Relaxed structures: LaScO3

In LaScO3, every Sc atom was replaced by Y or Lu. Each began in the structure of LaScO3, and the atoms and the lattice relaxed within its symmetry.

LaScO3 (P63/mmc), relaxed in HSE06 (our DFT code):
{"group": "P6_3/mmc", "cell": {"a": 3.749, "c": 12.315}, "sites": [["La", "2a", 0, 0, 0], ["O", "2b", 0, 0, 0.25], ["O", "4f", "1/3", "2/3", 0.086], ["Sc", "2c", "1/3", "2/3", 0.25]]}

LaScO3 (P63/mmc), relaxed in vdW-DF3-opt2 (Quantum ESPRESSO):
{"group": "P6_3/mmc", "cell": {"a": 3.748, "c": 12.302}, "sites": [["La", "2a", 0, 0, 0], ["O", "2b", 0, 0, 0.25], ["O", "4f", "1/3", "2/3", 0.0855], ["Sc", "2c", "1/3", "2/3", 0.25]]}

LaScO3 (P63/mmc), relaxed in r2SCAN+rVV10 (our DFT code):
{"group": "P6_3/mmc", "cell": {"a": 3.75, "c": 12.289}, "sites": [["La", "2a", 0, 0, 0], ["O", "2b", 0, 0, 0.25], ["O", "4f", "1/3", "2/3", 0.0858], ["Sc", "2c", "1/3", "2/3", 0.25]]}

LaYO3 (P63/mmc), relaxed in HSE06 (our DFT code):
{"group": "P6_3/mmc", "cell": {"a": 3.842, "c": 12.987}, "sites": [["La", "2a", 0, 0, 0], ["O", "2b", 0, 0, 0.25], ["O", "4f", "1/3", "2/3", 0.0801], ["Y", "2c", "1/3", "2/3", 0.25]]}

LaYO3 (P63/mmc), relaxed in PBEsol (our DFT code):
{"group": "P6_3/mmc", "cell": {"a": 3.828, "c": 12.86}, "sites": [["La", "2a", 0, 0, 0], ["O", "2b", 0, 0, 0.25], ["O", "4f", "1/3", "2/3", 0.0791], ["Y", "2c", "1/3", "2/3", 0.25]]}

LaYO3 (P63/mmc), relaxed in r2SCAN (our DFT code):
{"group": "P6_3/mmc", "cell": {"a": 3.855, "c": 12.988}, "sites": [["La", "2a", 0, 0, 0], ["O", "2b", 0, 0, 0.25], ["O", "4f", "1/3", "2/3", 0.0798], ["Y", "2c", "1/3", "2/3", 0.25]]}

LaYO3 (P63/mmc), relaxed in vdW-DF3-opt2 (Quantum ESPRESSO):
{"group": "P6_3/mmc", "cell": {"a": 3.844, "c": 12.945}, "sites": [["La", "2a", 0, 0, 0], ["O", "2b", 0, 0, 0.25], ["O", "4f", "1/3", "2/3", 0.0794], ["Y", "2c", "1/3", "2/3", 0.25]]}

LaYO3 (P63/mmc), relaxed in r2SCAN+rVV10 (our DFT code):
{"group": "P6_3/mmc", "cell": {"a": 3.847, "c": 12.931}, "sites": [["La", "2a", 0, 0, 0], ["O", "2b", 0, 0, 0.25], ["O", "4f", "1/3", "2/3", 0.0796], ["Y", "2c", "1/3", "2/3", 0.25]]}

LaLuO3 (P63/mmc), relaxed in HSE06 (our DFT code):
{"group": "P6_3/mmc", "cell": {"a": 3.805, "c": 12.88}, "sites": [["La", "2a", 0, 0, 0], ["Lu", "2c", "1/3", "2/3", 0.25], ["O", "2b", 0, 0, 0.25], ["O", "4f", "1/3", "2/3", 0.0817]]}

LaLuO3 (P63/mmc), relaxed in r2SCAN+rVV10 (our DFT code):
{"group": "P6_3/mmc", "cell": {"a": 3.797, "c": 12.799}, "sites": [["La", "2a", 0, 0, 0], ["Lu", "2c", "1/3", "2/3", 0.25], ["O", "2b", 0, 0, 0.25], ["O", "4f", "1/3", "2/3", 0.0819]]}

LaLuO3 (P63/mmc), held on the lattice of LaScO3, relaxed in HSE06 (our DFT code):
{"group": "P6_3/mmc", "cell": {"a": 3.749, "c": 12.315}, "sites": [["La", "2a", 0, 0, 0], ["Lu", "2c", "1/3", "2/3", 0.25], ["O", "2b", 0, 0, 0.25], ["O", "4f", "1/3", "2/3", 0.0794]]}

LaLuO3 (P63/mmc), held on the lattice of LaScO3, relaxed in PBEsol (our DFT code):
{"group": "P6_3/mmc", "cell": {"a": 3.736, "c": 12.207}, "sites": [["La", "2a", 0, 0, 0], ["Lu", "2c", "1/3", "2/3", 0.25], ["O", "2b", 0, 0, 0.25], ["O", "4f", "1/3", "2/3", 0.0788]]}

LaLuO3 (P63/mmc), held on the lattice of LaScO3, relaxed in r2SCAN (our DFT code):
{"group": "P6_3/mmc", "cell": {"a": 3.759, "c": 12.327}, "sites": [["La", "2a", 0, 0, 0], ["Lu", "2c", "1/3", "2/3", 0.25], ["O", "2b", 0, 0, 0.25], ["O", "4f", "1/3", "2/3", 0.0798]]}

LaLuO3 (P63/mmc), held on the lattice of LaScO3, relaxed in r2SCAN+rVV10 (our DFT code):
{"group": "P6_3/mmc", "cell": {"a": 3.75, "c": 12.289}, "sites": [["La", "2a", 0, 0, 0], ["Lu", "2c", "1/3", "2/3", 0.25], ["O", "2b", 0, 0, 0.25], ["O", "4f", "1/3", "2/3", 0.0796]]}
